Relaxed structures: InGa2As2Sb

In InGa2As2Sb, a fraction x of the Ga atoms was replaced by Al. Every composition used one cell of 12 atoms with 4 of these sites, and the atoms and the lattice relaxed.

InGa2As2Sb (Cm), relaxed in r2SCAN (our DFT code):
{"group": "Cm", "cell": {"a": 18.435, "b": 4.224, "c": 8.483, "beta": 103.54}, "sites": [["As", "2a", 0.0766, 0, 0.2876], ["As", "2a", 0.0821, 0, 0.7964], ["As", "2a", 0.2523, 0.5, 0.1211], ["As", "2a", 0.4223, 0, 0.4456], ["Ga", "2a", 0.0011, 0, 0.4974], ["Ga", "2a", 0.006, 0, 0.0053], ["Ga", "2a", 0.1617, 0.5, 0.8472], ["Ga", "2a", 0.3317, 0, 0.1704], ["In", "2a", 0.1615, 0.5, 0.319], ["In", "2a", 0.3396, 0, 0.6567], ["Sb", "2a", 0.2432, 0.5, 0.6327], ["Sb", "2a", 0.4219, 0, 0.9707]]}

InGa2As2Sb (Cm), relaxed in PBEsol (our DFT code):
{"group": "Cm", "cell": {"a": 18.358, "b": 4.213, "c": 8.46, "beta": 103.56}, "sites": [["As", "2a", 0.0774, 0.5, 0.5549], ["As", "2a", 0.2477, 0, 0.8789], ["As", "2a", 0.4179, 0.5, 0.2041], ["As", "2a", 0.4234, 0.5, 0.7121], ["Ga", "2a", 0.1686, 0.5, 0.8295], ["Ga", "2a", 0.3385, 0, 0.1524], ["Ga", "2a", 0.4939, 0.5, 0.9951], ["Ga", "2a", 0.4988, 0.5, 0.5018], ["In", "2a", 0.1602, 0.5, 0.3439], ["In", "2a", 0.3384, 0, 0.6809], ["Sb", "2a", 0.0784, 0.5, 0.0294], ["Sb", "2a", 0.2568, 0, 0.3669]]}

InGa2As2Sb (Cm), relaxed in vdW-DF2 (VASP):
{"group": "Cm", "cell": {"a": 19.269, "b": 4.421, "c": 8.876, "beta": 103.3}, "sites": [["As", "2a", 0.0785, 0.5, 0.554], ["As", "2a", 0.2482, 0, 0.8794], ["As", "2a", 0.4176, 0.5, 0.2037], ["As", "2a", 0.4228, 0.5, 0.713], ["Ga", "2a", 0.1686, 0.5, 0.8299], ["Ga", "2a", 0.3381, 0, 0.1535], ["Ga", "2a", 0.4938, 0.5, 0.9944], ["Ga", "2a", 0.4995, 0.5, 0.503], ["In", "2a", 0.1603, 0.5, 0.3413], ["In", "2a", 0.3382, 0, 0.68], ["Sb", "2a", 0.078, 0.5, 0.0295], ["Sb", "2a", 0.2563, 0, 0.3683]]}

InGa2As2Sb (Cm), relaxed in r2SCAN+SOC (our DFT code):
{"group": "Cm", "cell": {"a": 18.434, "b": 4.224, "c": 8.481, "beta": 103.56}, "sites": [["As", "2a", 0.0767, 0, 0.2877], ["As", "2a", 0.0821, 0, 0.7963], ["As", "2a", 0.2523, 0.5, 0.121], ["As", "2a", 0.4223, 0, 0.4456], ["Ga", "2a", 0.001, 0, 0.4974], ["Ga", "2a", 0.0061, 0, 0.0053], ["Ga", "2a", 0.1616, 0.5, 0.8471], ["Ga", "2a", 0.3316, 0, 0.1704], ["In", "2a", 0.1615, 0.5, 0.319], ["In", "2a", 0.3396, 0, 0.6567], ["Sb", "2a", 0.2433, 0.5, 0.6328], ["Sb", "2a", 0.4219, 0, 0.9708]]}

InGa2As2Sb (Cm), relaxed in PBE0+SOC (our DFT code):
{"group": "Cm", "cell": {"a": 18.457, "b": 4.224, "c": 8.466, "beta": 103.57}, "sites": [["As", "2a", 0.077, 0, 0.2879], ["As", "2a", 0.0823, 0, 0.7959], ["As", "2a", 0.2522, 0.5, 0.1214], ["As", "2a", 0.4223, 0, 0.4466], ["Ga", "2a", 0.0011, 0, 0.4977], ["Ga", "2a", 0.0058, 0, 0.0045], ["Ga", "2a", 0.1618, 0.5, 0.8464], ["Ga", "2a", 0.3316, 0, 0.1708], ["In", "2a", 0.1614, 0.5, 0.3189], ["In", "2a", 0.3392, 0, 0.6567], ["Sb", "2a", 0.2437, 0.5, 0.6324], ["Sb", "2a", 0.4217, 0, 0.9708]]}

InGa2As2Sb (Cm), relaxed in HSE06 (our DFT code):
{"group": "Cm", "cell": {"a": 18.485, "b": 4.226, "c": 8.481, "beta": 103.51}, "sites": [["As", "2a", 0.0769, 0, 0.2878], ["As", "2a", 0.0822, 0, 0.7958], ["As", "2a", 0.2521, 0.5, 0.1211], ["As", "2a", 0.4221, 0, 0.4463], ["Ga", "2a", 0.001, 0, 0.4975], ["Ga", "2a", 0.006, 0, 0.005], ["Ga", "2a", 0.1618, 0.5, 0.8464], ["Ga", "2a", 0.3315, 0, 0.1706], ["In", "2a", 0.1615, 0.5, 0.3192], ["In", "2a", 0.3395, 0, 0.6573], ["Sb", "2a", 0.2436, 0.5, 0.6322], ["Sb", "2a", 0.4217, 0, 0.9707]]}

InGa2As2Sb (Cm), relaxed in LDA (CP2K):
{"group": "Cm", "cell": {"a": 18.222, "b": 4.184, "c": 8.397, "beta": 103.53}, "sites": [["As", "2a", 0.0766, 0, 0.2877], ["As", "2a", 0.0822, 0, 0.796], ["As", "2a", 0.2525, 0.5, 0.1209], ["As", "2a", 0.4225, 0, 0.4454], ["Ga", "2a", 0.0012, 0, 0.4987], ["Ga", "2a", 0.0058, 0, 0.0047], ["Ga", "2a", 0.1616, 0.5, 0.8472], ["Ga", "2a", 0.3316, 0, 0.1704], ["In", "2a", 0.1617, 0.5, 0.3192], ["In", "2a", 0.3395, 0, 0.6566], ["Sb", "2a", 0.2432, 0.5, 0.6328], ["Sb", "2a", 0.4217, 0, 0.9704]]}

In2AlGa3As4Sb2 (Cm), relaxed in r2SCAN (our DFT code):
{"group": "Cm", "cell": {"a": 18.441, "b": 4.23, "c": 8.487, "beta": 103.62}, "sites": [["Al", "2a", 0.0069, 0, 0.0052], ["As", "2a", 0.0763, 0, 0.2879], ["As", "2a", 0.0821, 0, 0.7947], ["As", "2a", 0.2518, 0.5, 0.1209], ["As", "2a", 0.4221, 0, 0.446], ["Ga", "2a", 0.0008, 0, 0.4971], ["Ga", "2a", 0.1619, 0.5, 0.8457], ["Ga", "2a", 0.3312, 0, 0.1705], ["In", "2a", 0.1613, 0.5, 0.3194], ["In", "2a", 0.3399, 0, 0.658], ["Sb", "2a", 0.2437, 0.5, 0.6324], ["Sb", "2a", 0.4219, 0, 0.9723]]}

In2AlGa3As4Sb2 (Cm), relaxed in PBEsol (our DFT code):
{"group": "Cm", "cell": {"a": 18.361, "b": 4.219, "c": 8.467, "beta": 103.69}, "sites": [["Al", "2a", 0.007, 0, 0.0046], ["As", "2a", 0.0763, 0, 0.2884], ["As", "2a", 0.0822, 0, 0.7939], ["As", "2a", 0.2517, 0.5, 0.121], ["As", "2a", 0.4222, 0, 0.4457], ["Ga", "2a", 0.0008, 0, 0.4976], ["Ga", "2a", 0.1618, 0.5, 0.8457], ["Ga", "2a", 0.3309, 0, 0.1707], ["In", "2a", 0.1613, 0.5, 0.3194], ["In", "2a", 0.3401, 0, 0.6577], ["Sb", "2a", 0.2438, 0.5, 0.6326], ["Sb", "2a", 0.4217, 0, 0.9726]]}

In2AlGa3As4Sb2 (Cm), relaxed in PBE0+SOC (our DFT code):
{"group": "Cm", "cell": {"a": 18.453, "b": 4.228, "c": 8.467, "beta": 103.61}, "sites": [["Al", "2a", 0.0066, 0, 0.0047], ["As", "2a", 0.0766, 0, 0.288], ["As", "2a", 0.0823, 0, 0.7948], ["As", "2a", 0.2519, 0.5, 0.1212], ["As", "2a", 0.4222, 0, 0.4469], ["Ga", "2a", 0.0008, 0, 0.4976], ["Ga", "2a", 0.162, 0.5, 0.8451], ["Ga", "2a", 0.3313, 0, 0.1709], ["In", "2a", 0.1611, 0.5, 0.3189], ["In", "2a", 0.3394, 0, 0.6579], ["Sb", "2a", 0.244, 0.5, 0.6318], ["Sb", "2a", 0.4218, 0, 0.9722]]}

In2AlGa3As4Sb2 (Cm), relaxed in HSE06 (our DFT code):
{"group": "Cm", "cell": {"a": 18.48, "b": 4.229, "c": 8.483, "beta": 103.59}, "sites": [["Al", "2a", 0.0068, 0, 0.0049], ["As", "2a", 0.0766, 0, 0.2878], ["As", "2a", 0.0821, 0, 0.7945], ["As", "2a", 0.2517, 0.5, 0.1209], ["As", "2a", 0.4219, 0, 0.4465], ["Ga", "2a", 0.0007, 0, 0.4972], ["Ga", "2a", 0.1619, 0.5, 0.8453], ["Ga", "2a", 0.3312, 0, 0.1706], ["In", "2a", 0.1614, 0.5, 0.3194], ["In", "2a", 0.3398, 0, 0.6586], ["Sb", "2a", 0.244, 0.5, 0.632], ["Sb", "2a", 0.422, 0, 0.9724]]}

In2AlGa3As4Sb2 (Cm), relaxed in LDA (CP2K):
{"group": "Cm", "cell": {"a": 18.222, "b": 4.188, "c": 8.403, "beta": 103.64}, "sites": [["Al", "2a", 0.0066, 0, 0.0047], ["As", "2a", 0.0762, 0, 0.2879], ["As", "2a", 0.0822, 0, 0.7945], ["As", "2a", 0.252, 0.5, 0.1208], ["As", "2a", 0.4222, 0, 0.4459], ["Ga", "2a", 0.0009, 0, 0.4983], ["Ga", "2a", 0.1619, 0.5, 0.8456], ["Ga", "2a", 0.3312, 0, 0.1705], ["In", "2a", 0.1614, 0.5, 0.3194], ["In", "2a", 0.3398, 0, 0.6579], ["Sb", "2a", 0.2437, 0.5, 0.6323], ["Sb", "2a", 0.4219, 0, 0.9721]]}

InAlGaAs2Sb (Cm), relaxed in PBEsol (our DFT code):
{"group": "Cm", "cell": {"a": 18.387, "b": 4.218, "c": 8.457, "beta": 103.65}, "sites": [["Al", "2a", 0.0068, 0, 0.0036], ["Al", "2a", 0.3301, 0, 0.1728], ["As", "2a", 0.0762, 0, 0.2877], ["As", "2a", 0.0823, 0, 0.7934], ["As", "2a", 0.2517, 0.5, 0.1204], ["As", "2a", 0.4226, 0, 0.4459], ["Ga", "2a", 0.0011, 0, 0.4977], ["Ga", "2a", 0.1617, 0.5, 0.8445], ["In", "2a", 0.1611, 0.5, 0.3191], ["In", "2a", 0.3406, 0, 0.6586], ["Sb", "2a", 0.2442, 0.5, 0.6321], ["Sb", "2a", 0.4216, 0, 0.9741]]}

InAlGaAs2Sb (Cm), relaxed in vdW-DF2 (VASP):
{"group": "Cm", "cell": {"a": 19.214, "b": 4.396, "c": 8.823, "beta": 103.36}, "sites": [["Al", "2a", 0.1686, 0.5, 0.8287], ["Al", "2a", 0.4937, 0.5, 0.9953], ["As", "2a", 0.0799, 0.5, 0.5565], ["As", "2a", 0.2456, 0, 0.8778], ["As", "2a", 0.4187, 0.5, 0.2027], ["As", "2a", 0.4233, 0.5, 0.7168], ["Ga", "2a", 0.3382, 0, 0.1526], ["Ga", "2a", 0.5, 0.5, 0.5048], ["In", "2a", 0.16, 0.5, 0.3391], ["In", "2a", 0.3379, 0, 0.6813], ["Sb", "2a", 0.0774, 0.5, 0.0262], ["Sb", "2a", 0.2568, 0, 0.3682]]}

InAlGaAs2Sb (Cm), relaxed in r2SCAN+SOC (our DFT code):
{"group": "Cm", "cell": {"a": 18.455, "b": 4.228, "c": 8.477, "beta": 103.63}, "sites": [["Al", "2a", 0.0067, 0, 0.004], ["Al", "2a", 0.3304, 0, 0.1724], ["As", "2a", 0.0763, 0, 0.2873], ["As", "2a", 0.0822, 0, 0.7942], ["As", "2a", 0.252, 0.5, 0.1207], ["As", "2a", 0.4223, 0, 0.4458], ["Ga", "2a", 0.001, 0, 0.4972], ["Ga", "2a", 0.1618, 0.5, 0.8449], ["In", "2a", 0.1611, 0.5, 0.3191], ["In", "2a", 0.3403, 0, 0.6586], ["Sb", "2a", 0.244, 0.5, 0.6321], ["Sb", "2a", 0.4218, 0, 0.9737]]}

InAlGaAs2Sb (Cm), relaxed in PBE0+SOC (our DFT code):
{"group": "Cm", "cell": {"a": 18.448, "b": 4.225, "c": 8.456, "beta": 103.62}, "sites": [["Al", "2a", 0.0063, 0, 0.0042], ["Al", "2a", 0.3305, 0, 0.1722], ["As", "2a", 0.0767, 0, 0.2876], ["As", "2a", 0.0821, 0, 0.7943], ["As", "2a", 0.2519, 0.5, 0.1205], ["As", "2a", 0.4221, 0, 0.4463], ["Ga", "2a", 0.0011, 0, 0.4971], ["Ga", "2a", 0.1619, 0.5, 0.8439], ["In", "2a", 0.1612, 0.5, 0.3193], ["In", "2a", 0.3399, 0, 0.6591], ["Sb", "2a", 0.2445, 0.5, 0.6317], ["Sb", "2a", 0.4218, 0, 0.9738]]}

InAlGaAs2Sb (Cm), relaxed in HSE06 (our DFT code):
{"group": "Cm", "cell": {"a": 18.456, "b": 4.231, "c": 8.466, "beta": 103.62}, "sites": [["Al", "2a", 0.1695, 0.5, 0.8279], ["Al", "2a", 0.4938, 0.5, 0.9957], ["As", "2a", 0.0779, 0.5, 0.5537], ["As", "2a", 0.248, 0, 0.8794], ["As", "2a", 0.4179, 0.5, 0.2055], ["As", "2a", 0.4233, 0.5, 0.7126], ["Ga", "2a", 0.338, 0, 0.156], ["Ga", "2a", 0.499, 0.5, 0.503], ["In", "2a", 0.1602, 0.5, 0.3409], ["In", "2a", 0.3388, 0, 0.6808], ["Sb", "2a", 0.0782, 0.5, 0.0262], ["Sb", "2a", 0.2556, 0, 0.3683]]}

InAlGaAs2Sb (Cm), relaxed in LDA (CP2K):
{"group": "Cm", "cell": {"a": 18.244, "b": 4.187, "c": 8.392, "beta": 103.61}, "sites": [["Al", "2a", 0.1696, 0.5, 0.8275], ["Al", "2a", 0.4935, 0.5, 0.9963], ["As", "2a", 0.0775, 0.5, 0.554], ["As", "2a", 0.248, 0, 0.8798], ["As", "2a", 0.4178, 0.5, 0.206], ["As", "2a", 0.4239, 0.5, 0.7127], ["Ga", "2a", 0.3382, 0, 0.1556], ["Ga", "2a", 0.4988, 0.5, 0.5016], ["In", "2a", 0.1598, 0.5, 0.3412], ["In", "2a", 0.3388, 0, 0.6809], ["Sb", "2a", 0.0782, 0.5, 0.0263], ["Sb", "2a", 0.2559, 0, 0.3682]]}

In2Al3GaAs4Sb2 (Cm), relaxed in r2SCAN (our DFT code):
{"group": "Cm", "cell": {"a": 18.428, "b": 4.227, "c": 8.475, "beta": 103.62}, "sites": [["Al", "2a", 0.0009, 0, 0.4978], ["Al", "2a", 0.0069, 0, 0.0043], ["Al", "2a", 0.3305, 0, 0.1727], ["As", "2a", 0.0756, 0, 0.288], ["As", "2a", 0.082, 0, 0.7939], ["As", "2a", 0.252, 0.5, 0.1207], ["As", "2a", 0.423, 0, 0.4455], ["Ga", "2a", 0.162, 0.5, 0.8449], ["In", "2a", 0.1608, 0.5, 0.3188], ["In", "2a", 0.3404, 0, 0.6582], ["Sb", "2a", 0.2441, 0.5, 0.6317], ["Sb", "2a", 0.4219, 0, 0.9735]]}

In2Al3GaAs4Sb2 (Cm), relaxed in PBEsol (our DFT code):
{"group": "Cm", "cell": {"a": 18.365, "b": 4.217, "c": 8.458, "beta": 103.62}, "sites": [["Al", "2a", 0.001, 0, 0.4986], ["Al", "2a", 0.007, 0, 0.0038], ["Al", "2a", 0.3301, 0, 0.173], ["As", "2a", 0.0757, 0, 0.2882], ["As", "2a", 0.0823, 0, 0.7935], ["As", "2a", 0.2517, 0.5, 0.1205], ["As", "2a", 0.4231, 0, 0.4453], ["Ga", "2a", 0.1619, 0.5, 0.8449], ["In", "2a", 0.1608, 0.5, 0.3189], ["In", "2a", 0.3407, 0, 0.6581], ["Sb", "2a", 0.2442, 0.5, 0.6317], ["Sb", "2a", 0.4216, 0, 0.9736]]}

In2Al3GaAs4Sb2 (Cm), relaxed in PBE0+SOC (our DFT code):
{"group": "Cm", "cell": {"a": 18.443, "b": 4.22, "c": 8.461, "beta": 103.59}, "sites": [["Al", "2a", 0.0008, 0, 0.4976], ["Al", "2a", 0.0068, 0, 0.0043], ["Al", "2a", 0.3304, 0, 0.1725], ["As", "2a", 0.076, 0, 0.2882], ["As", "2a", 0.0819, 0, 0.7935], ["As", "2a", 0.2517, 0.5, 0.1208], ["As", "2a", 0.4227, 0, 0.4456], ["Ga", "2a", 0.162, 0.5, 0.8445], ["In", "2a", 0.161, 0.5, 0.3192], ["In", "2a", 0.3405, 0, 0.6587], ["Sb", "2a", 0.2444, 0.5, 0.6316], ["Sb", "2a", 0.4218, 0, 0.9736]]}

In2Al3GaAs4Sb2 (Cm), relaxed in HSE06 (our DFT code):
{"group": "Cm", "cell": {"a": 18.451, "b": 4.225, "c": 8.47, "beta": 103.6}, "sites": [["Al", "2a", 0.0008, 0, 0.4975], ["Al", "2a", 0.0067, 0, 0.0043], ["Al", "2a", 0.3305, 0, 0.1726], ["As", "2a", 0.076, 0, 0.2881], ["As", "2a", 0.0818, 0, 0.7935], ["As", "2a", 0.2518, 0.5, 0.1208], ["As", "2a", 0.4227, 0, 0.4456], ["Ga", "2a", 0.1619, 0.5, 0.8446], ["In", "2a", 0.161, 0.5, 0.3191], ["In", "2a", 0.3404, 0, 0.6586], ["Sb", "2a", 0.2444, 0.5, 0.6316], ["Sb", "2a", 0.4218, 0, 0.9736]]}

In2Al3GaAs4Sb2 (Cm), relaxed in LDA (CP2K):
{"group": "Cm", "cell": {"a": 18.221, "b": 4.186, "c": 8.393, "beta": 103.57}, "sites": [["Al", "2a", 0.001, 0, 0.4989], ["Al", "2a", 0.0067, 0, 0.004], ["Al", "2a", 0.3304, 0, 0.1726], ["As", "2a", 0.0755, 0, 0.2879], ["As", "2a", 0.0821, 0, 0.7939], ["As", "2a", 0.252, 0.5, 0.1203], ["As", "2a", 0.423, 0, 0.4453], ["Ga", "2a", 0.1619, 0.5, 0.8448], ["In", "2a", 0.161, 0.5, 0.319], ["In", "2a", 0.3404, 0, 0.6584], ["Sb", "2a", 0.2441, 0.5, 0.6315], ["Sb", "2a", 0.4218, 0, 0.9734]]}

InAl2As2Sb (Cm), relaxed in r2SCAN (our DFT code) (doubtful: two programs disagree under PBEsol):
{"group": "Cm", "cell": {"a": 18.434, "b": 4.226, "c": 8.473, "beta": 103.67}, "sites": [["Al", "2a", 0.001, 0, 0.4975], ["Al", "2a", 0.0067, 0, 0.0039], ["Al", "2a", 0.1614, 0.5, 0.8464], ["Al", "2a", 0.3306, 0, 0.1728], ["As", "2a", 0.0758, 0, 0.2877], ["As", "2a", 0.0822, 0, 0.7938], ["As", "2a", 0.252, 0.5, 0.1202], ["As", "2a", 0.4231, 0, 0.4453], ["In", "2a", 0.1612, 0.5, 0.3193], ["In", "2a", 0.3403, 0, 0.6573], ["Sb", "2a", 0.244, 0.5, 0.6326], ["Sb", "2a", 0.4217, 0, 0.9731]]}

InAl2As2Sb (Cm), relaxed in PBEsol (our DFT code) (doubtful: two programs disagree under PBEsol):
{"group": "Cm", "cell": {"a": 18.359, "b": 4.219, "c": 8.452, "beta": 103.66}, "sites": [["Al", "2a", 0.0011, 0, 0.4981], ["Al", "2a", 0.0067, 0, 0.0034], ["Al", "2a", 0.1614, 0.5, 0.8466], ["Al", "2a", 0.3304, 0, 0.1731], ["As", "2a", 0.0758, 0, 0.2878], ["As", "2a", 0.0823, 0, 0.7932], ["As", "2a", 0.252, 0.5, 0.1205], ["As", "2a", 0.4233, 0, 0.4451], ["In", "2a", 0.1611, 0.5, 0.3194], ["In", "2a", 0.3404, 0, 0.657], ["Sb", "2a", 0.2442, 0.5, 0.6325], ["Sb", "2a", 0.4214, 0, 0.9731]]}

InAl2As2Sb (Cm), relaxed in vdW-DF2 (VASP):
{"group": "Cm", "cell": {"a": 19.086, "b": 4.37, "c": 8.767, "beta": 103.63}, "sites": [["Al", "2a", 0.1686, 0.5, 0.8288], ["Al", "2a", 0.3386, 0, 0.1533], ["Al", "2a", 0.4936, 0.5, 0.9956], ["Al", "2a", 0.4993, 0.5, 0.5035], ["As", "2a", 0.0773, 0.5, 0.5553], ["As", "2a", 0.2474, 0, 0.8808], ["As", "2a", 0.4179, 0.5, 0.2045], ["As", "2a", 0.4247, 0.5, 0.7135], ["In", "2a", 0.1602, 0.5, 0.3415], ["In", "2a", 0.3384, 0, 0.68], ["Sb", "2a", 0.0775, 0.5, 0.027], ["Sb", "2a", 0.2566, 0, 0.3664]]}

InAl2As2Sb (Cm), relaxed in r2SCAN+SOC (our DFT code):
{"group": "Cm", "cell": {"a": 18.433, "b": 4.225, "c": 8.472, "beta": 103.67}, "sites": [["Al", "2a", 0.001, 0, 0.4975], ["Al", "2a", 0.0067, 0, 0.0039], ["Al", "2a", 0.1614, 0.5, 0.8464], ["Al", "2a", 0.3306, 0, 0.1728], ["As", "2a", 0.0758, 0, 0.2877], ["As", "2a", 0.0822, 0, 0.7937], ["As", "2a", 0.252, 0.5, 0.1203], ["As", "2a", 0.4231, 0, 0.4453], ["In", "2a", 0.1612, 0.5, 0.3193], ["In", "2a", 0.3403, 0, 0.6573], ["Sb", "2a", 0.244, 0.5, 0.6326], ["Sb", "2a", 0.4217, 0, 0.9731]]}

InAl2As2Sb (Cm), relaxed in PBE0+SOC (our DFT code):
{"group": "Cm", "cell": {"a": 18.442, "b": 4.218, "c": 8.458, "beta": 103.62}, "sites": [["Al", "2a", 0.0009, 0, 0.4973], ["Al", "2a", 0.0067, 0, 0.0039], ["Al", "2a", 0.1614, 0.5, 0.846], ["Al", "2a", 0.3306, 0, 0.1725], ["As", "2a", 0.0762, 0, 0.2879], ["As", "2a", 0.0822, 0, 0.7934], ["As", "2a", 0.2518, 0.5, 0.1202], ["As", "2a", 0.4228, 0, 0.4455], ["In", "2a", 0.1613, 0.5, 0.3196], ["In", "2a", 0.3403, 0, 0.6579], ["Sb", "2a", 0.2443, 0.5, 0.6325], ["Sb", "2a", 0.4217, 0, 0.9732]]}

InAl2As2Sb (Cm), relaxed in HSE06 (our DFT code):
{"group": "Cm", "cell": {"a": 18.449, "b": 4.223, "c": 8.467, "beta": 103.63}, "sites": [["Al", "2a", 0.0009, 0, 0.4973], ["Al", "2a", 0.0067, 0, 0.0039], ["Al", "2a", 0.1614, 0.5, 0.846], ["Al", "2a", 0.3306, 0, 0.1725], ["As", "2a", 0.0761, 0, 0.2879], ["As", "2a", 0.0822, 0, 0.7934], ["As", "2a", 0.2519, 0.5, 0.1201], ["As", "2a", 0.4228, 0, 0.4454], ["In", "2a", 0.1613, 0.5, 0.3196], ["In", "2a", 0.3403, 0, 0.6579], ["Sb", "2a", 0.2442, 0.5, 0.6326], ["Sb", "2a", 0.4217, 0, 0.9733]]}

InAl2As2Sb (Cm), relaxed in LDA (CP2K):
{"group": "Cm", "cell": {"a": 18.22, "b": 4.188, "c": 8.387, "beta": 103.6}, "sites": [["Al", "2a", 0.1693, 0.5, 0.827], ["Al", "2a", 0.3385, 0, 0.1537], ["Al", "2a", 0.4937, 0.5, 0.9965], ["Al", "2a", 0.499, 0.5, 0.5014], ["As", "2a", 0.0768, 0.5, 0.5547], ["As", "2a", 0.2477, 0, 0.88], ["As", "2a", 0.4176, 0.5, 0.2062], ["As", "2a", 0.4244, 0.5, 0.7124], ["In", "2a", 0.1599, 0.5, 0.3426], ["In", "2a", 0.3388, 0, 0.6808], ["Sb", "2a", 0.0784, 0.5, 0.027], ["Sb", "2a", 0.256, 0, 0.3678]]}
